Relaxed structures: Cd3Hg2S3Se2

In Cd3Hg2S3Se2, one S atom in 12 (next to 4 Cd) was replaced by P or I. All runs used one cell of 40 atoms, in which the atoms and the lattice relaxed.

P substituting for S (next to 4 Cd) in Cd3Hg2S3Se2 (R3m), 1 in 12, relaxed in PBE:
{"group": "R3m", "cell": {"a": 8.551, "c": 52.706}, "sites": [["Cd", "3a", 0, 0, 0.0981], ["Cd", "3a", 0, 0, 0.2985], ["Cd", "3a", 0, 0, 0.7028], ["Cd", "9b", 0.0082, 0.5041, 0.7026], ["Cd", "9b", 0.167, 0.3341, 0.6332], ["Cd", "9b", 0.1677, 0.3354, 0.4325], ["Hg", "3a", 0, 0, 0.4962], ["Hg", "3a", 0, 0, 0.9023], ["Hg", "9b", 0.0019, 0.5009, 0.4968], ["Hg", "9b", 0.1675, 0.3349, 0.2347], ["P", "3a", 0, 0, 0.0505], ["S", "3a", 0, 0, 0.2498], ["S", "3a", 0, 0, 0.4477], ["S", "9b", 0.0007, 0.5004, 0.2508], ["S", "9b", 0.0008, 0.5004, 0.4485], ["S", "9b", 0.0012, 0.5006, 0.0505], ["Se", "3a", 0, 0, 0.6514], ["Se", "3a", 0, 0, 0.8508], ["Se", "9b", 0.167, 0.334, 0.1833], ["Se", "9b", 0.1682, 0.3363, 0.9843]]}

I substituting for S (next to 4 Cd) in Cd3Hg2S3Se2 (R3m), 1 in 12, relaxed in PBE:
{"group": "R3m", "cell": {"a": 8.656, "c": 52.901}, "sites": [["Cd", "3a", 0, 0, 0.1089], ["Cd", "3a", 0, 0, 0.2965], ["Cd", "3a", 0, 0, 0.7012], ["Cd", "9b", 0.0028, 0.5014, 0.1007], ["Cd", "9b", 0.0034, 0.5017, 0.2986], ["Cd", "9b", 0.1886, 0.3772, 0.0323], ["Hg", "3a", 0, 0, 0.4979], ["Hg", "3a", 0, 0, 0.9029], ["Hg", "9b", 0.0037, 0.5018, 0.499], ["Hg", "9b", 0.1677, 0.3353, 0.2345], ["I", "3a", 0, 0, 0.0508], ["S", "3a", 0, 0, 0.2488], ["S", "3a", 0, 0, 0.4479], ["S", "9b", 0.0013, 0.5006, 0.2504], ["S", "9b", 0.0046, 0.5023, 0.4487], ["S", "9b", 0.1679, 0.3358, 0.3843], ["Se", "3a", 0, 0, 0.6509], ["Se", "3a", 0, 0, 0.8511], ["Se", "9b", 0.1671, 0.3341, 0.1831], ["Se", "9b", 0.168, 0.336, 0.9828]]}

I substituting for S (next to 4 Cd) in Cd3Hg2S3Se2 (R3m), 1 in 12, relaxed in r2SCAN:
{"group": "R3m", "cell": {"a": 8.572, "c": 52.33}, "sites": [["Cd", "3a", 0, 0, 0.2986], ["Cd", "3a", 0, 0, 0.7038], ["Cd", "3a", 0, 0, 0.8903], ["Cd", "9b", 0.0438, 0.5219, 0.3011], ["Cd", "9b", 0.1679, 0.3358, 0.2325], ["Cd", "9b", 0.1685, 0.3371, 0.0348], ["Hg", "3a", 0, 0, 0.0967], ["Hg", "3a", 0, 0, 0.5022], ["Hg", "9b", 0.0022, 0.5011, 0.099], ["Hg", "9b", 0.1691, 0.3381, 0.8342], ["I", "3a", 0, 0, 0.9489], ["S", "3a", 0, 0, 0.5522], ["S", "3a", 0, 0, 0.7516], ["S", "9b", 0.0027, 0.5014, 0.949], ["S", "9b", 0.1676, 0.3352, 0.0831], ["S", "9b", 0.1692, 0.3385, 0.8846], ["Se", "3a", 0, 0, 0.1486], ["Se", "3a", 0, 0, 0.3489], ["Se", "9b", 0.0008, 0.5004, 0.1505], ["Se", "9b", 0.0028, 0.5014, 0.3506]]}
